Relaxed structures: Ca2Pd3Sn2

The amount of Na in Ca2Pd3Sn2 was varied, by putting it in place of one Ca atom (11-fold site) in cells of 28 and 14 atoms. In each cell the atoms and the lattice relaxed.

Ca2Pd3Sn2 (R3m), relaxed in HSE06:
{"group": "R3m", "cell": {"a": 4.732, "c": 23.379}, "sites": [["Ca", "3a", 0, 0, 0.51], ["Ca", "3a", 0, 0, 0.9992], ["Pd", "3a", 0, 0, 0.1261], ["Pd", "3a", 0, 0, 0.3865], ["Pd", "3a", 0, 0, 0.8755], ["Sn", "3a", 0, 0, 0.2516], ["Sn", "3a", 0, 0, 0.7558]]}

Na substituting for Ca (11-fold site) in Ca2Pd3Sn2 (R3m), 12.5% Na, relaxed in r2SCAN:
{"group": "R3m", "cell": {"a": 9.455, "c": 22.934}, "sites": [["Ca", "3a", 0, 0, 0.4853], ["Ca", "9b", 0.1669, 0.3339, 0.8239], ["Ca", "9b", 0.1683, 0.3367, 0.3337], ["Na", "3a", 0, 0, 0.0014], ["Pd", "3a", 0, 0, 0.1255], ["Pd", "3a", 0, 0, 0.6105], ["Pd", "3a", 0, 0, 0.8752], ["Pd", "9b", 0.1673, 0.3345, 0.9502], ["Pd", "9b", 0.1678, 0.3355, 0.4586], ["Pd", "9b", 0.1687, 0.3375, 0.2043], ["Sn", "3a", 0, 0, 0.2461], ["Sn", "3a", 0, 0, 0.7499], ["Sn", "9b", 0.0067, 0.5033, 0.7456], ["Sn", "9b", 0.168, 0.336, 0.5794]]}

Na substituting for Ca (11-fold site) in Ca2Pd3Sn2 (R3m), 12.5% Na, relaxed in PBEsol:
{"group": "R3m", "cell": {"a": 9.377, "c": 22.693}, "sites": [["Ca", "3a", 0, 0, 0.4858], ["Ca", "9b", 0.1668, 0.3336, 0.8234], ["Ca", "9b", 0.1678, 0.3357, 0.3338], ["Na", "3a", 0, 0, 0.0014], ["Pd", "3a", 0, 0, 0.1257], ["Pd", "3a", 0, 0, 0.6119], ["Pd", "3a", 0, 0, 0.8746], ["Pd", "9b", 0.1673, 0.3347, 0.9498], ["Pd", "9b", 0.1674, 0.3349, 0.4587], ["Pd", "9b", 0.1684, 0.3369, 0.2044], ["Sn", "3a", 0, 0, 0.2465], ["Sn", "3a", 0, 0, 0.7487], ["Sn", "9b", 0.0061, 0.503, 0.7452], ["Sn", "9b", 0.168, 0.336, 0.5801]]}

Na substituting for Ca (11-fold site) in Ca2Pd3Sn2 (R3m), 12.5% Na, relaxed in HSE06:
{"group": "R3m", "cell": {"a": 9.484, "c": 22.998}, "sites": [["Ca", "3a", 0, 0, 0.4851], ["Ca", "9b", 0.167, 0.334, 0.824], ["Ca", "9b", 0.1685, 0.337, 0.3339], ["Na", "3a", 0, 0, 0.0013], ["Pd", "3a", 0, 0, 0.1257], ["Pd", "3a", 0, 0, 0.6098], ["Pd", "3a", 0, 0, 0.8753], ["Pd", "9b", 0.1673, 0.3347, 0.95], ["Pd", "9b", 0.168, 0.3359, 0.4587], ["Pd", "9b", 0.1686, 0.3372, 0.2046], ["Sn", "3a", 0, 0, 0.2456], ["Sn", "3a", 0, 0, 0.7506], ["Sn", "9b", 0.007, 0.5035, 0.746], ["Sn", "9b", 0.168, 0.3361, 0.5787]]}

Na substituting for Ca (11-fold site) in Ca2Pd3Sn2 (R3m), 25% Na, relaxed in r2SCAN:
14
Lattice="4.7214 0 0 -2.3607 -4.0888 0 -2.3607 1.3629 -15.1491" pbc="T T T"
Pd 0 0 -14.018
Sn -2.361 -1.363 -13.255
Pd 0 -2.726 -12.313
Ca 0 0 -11.167
Pd -2.361 -1.363 -10.459
Sn 0 -2.726 -9.448
Ca -2.361 -1.363 -7.587
Pd 0 -2.726 -6.372
Sn 0 0 -5.543
Pd 2.361 -1.363 -4.607
Ca 0 -2.726 -3.479
Pd 0 0 -2.804
Sn 2.361 -1.363 -1.725
Na 0 0 -0.024

Na substituting for Ca (11-fold site) in Ca2Pd3Sn2 (R3m), 25% Na, relaxed in PBEsol:
14
Lattice="4.6806 0 0 -2.3403 -4.0535 0 -2.3403 1.3512 -15.0164" pbc="T T T"
Pd 0 0 -13.88
Sn -2.34 -1.351 -13.143
Pd 0 -2.702 -12.196
Ca 0 0 -11.056
Pd -2.34 -1.351 -10.367
Sn 0 -2.702 -9.348
Ca -2.34 -1.351 -7.522
Pd 0 -2.702 -6.326
Sn 0 0 -5.513
Pd 2.34 -1.351 -4.574
Ca 0 -2.702 -3.453
Pd 0 0 -2.791
Sn 2.34 -1.351 -1.706
Na 0 0 -0.026

Na substituting for Ca (11-fold site) in Ca2Pd3Sn2 (R3m), 25% Na, relaxed in HSE06:
14
Lattice="4.7401 0 0 -2.3701 -4.1051 0 -2.3701 1.3684 -15.1614" pbc="T T T"
Pd 0 0 -14.028
Sn -2.37 -1.368 -13.254
Pd 0 -2.737 -12.318
Ca 0 0 -11.171
Pd -2.37 -1.368 -10.476
Sn 0 -2.737 -9.468
Ca -2.37 -1.368 -7.597
Pd 0 -2.737 -6.377
Sn 0 0 -5.531
Pd 2.37 -1.368 -4.614
Ca 0 -2.737 -3.484
Pd 0 0 -2.807
Sn 2.37 -1.368 -1.74
Na 0 0 -0.019
